Crystal record: Ag3Al2GaSe6 (P31m)

This crystal was derived from AgAlSe2 (P3m1) by replacing 33.3% of the Al by Ga in an ordered pattern.

Method
Our DFT code relaxed the cell in HSE06, with our DFT code's soft PAW datasets, plane waves to 420 eV, Gaussian smearing of 0.1 eV. A copy was also relaxed with r2SCAN (our DFT code) and the machine-learned potential PET-OMat-S.

Computing times, on virtual CPUs of a shared AMD EPYC server
Method | k-points | One run
HSE06 (our DFT code) | 6×6×5 | 2.2 min on 8 CPUs
HSE06 (VASP) | 3×3×2 | not given
r2SCAN (our DFT code) | 6×6×5 | 2.4 min on 1 CPU
rSCAN (GPAW) | 6×6×5 | not given
mTASK (VASP) | 6×6×5 | not given
HISS (our DFT code) | 3×3×3 | 88 s on 2 CPUs
PET-OMat-S | n/a | under 1 s on 1 CPU
One run is the wall time to compute the 12-atom cell from scratch, at fixed geometry with those k-points, plus any analysis of its bands, orbitals and charges, which differs between methods. Semilocal runs correct the energies, forces and stresses of HSE06 (VASP) for a coarse k-mesh, and a single run's time leaves them out.

Properties
Property | Method and value
Band gap (eV) | HSE06 gives 1.41, r2SCAN gives 0.99
Formation energy (eV/atom) | HSE06 gives −0.582, r2SCAN gives −0.556, PET-OMat-S gives −0.449
Volume per atom (Å³) | HSE06 gives 21.64, r2SCAN gives 21.58, PET-OMat-S gives 22.25
Harmonic-mean electron mass (m_e) | r2SCAN gives 0.112
Harmonic-mean hole mass (m_e) | r2SCAN gives 0.50

In HSE06 the gap is indirect; the conduction edge is mainly Se s, Ag s and Ga s. Rev-vdW-DF2 in the program VASP disagrees on the band gap, giving 0.37 eV. Local-orbital PBEsol in the program GPAW disagrees on the band gap, giving 0.45 eV.

Stability
At 0 K, PBEsol in our DFT code finds no imaginary vibration at the zone centre, though PET-OMat-S finds almost no stiffness against one strain.

Structure
The crystal is trigonal (P31m). Its primitive cell in POSCAR format:
Ag3Al2GaSe6
1.0
-3.239 5.6101 0
-3.239 -5.6101 0
0 0 7.1446
Ga Al Se Ag
1 2 6 3
Direct
0.3333 0 0.4721
0.6667 0.6667 0.4531
0 0.3333 0.4531
0.9942 0 0.6429
0.3333 0.6608 0.6429
0.6725 0.3392 0.6429
0.9975 0.6642 0.2487
0.3333 0.3358 0.2487
0.6691 0 0.2487
0.9941 0 0.0005
0.3333 0.6608 0.0005
0.6726 0.3392 0.0005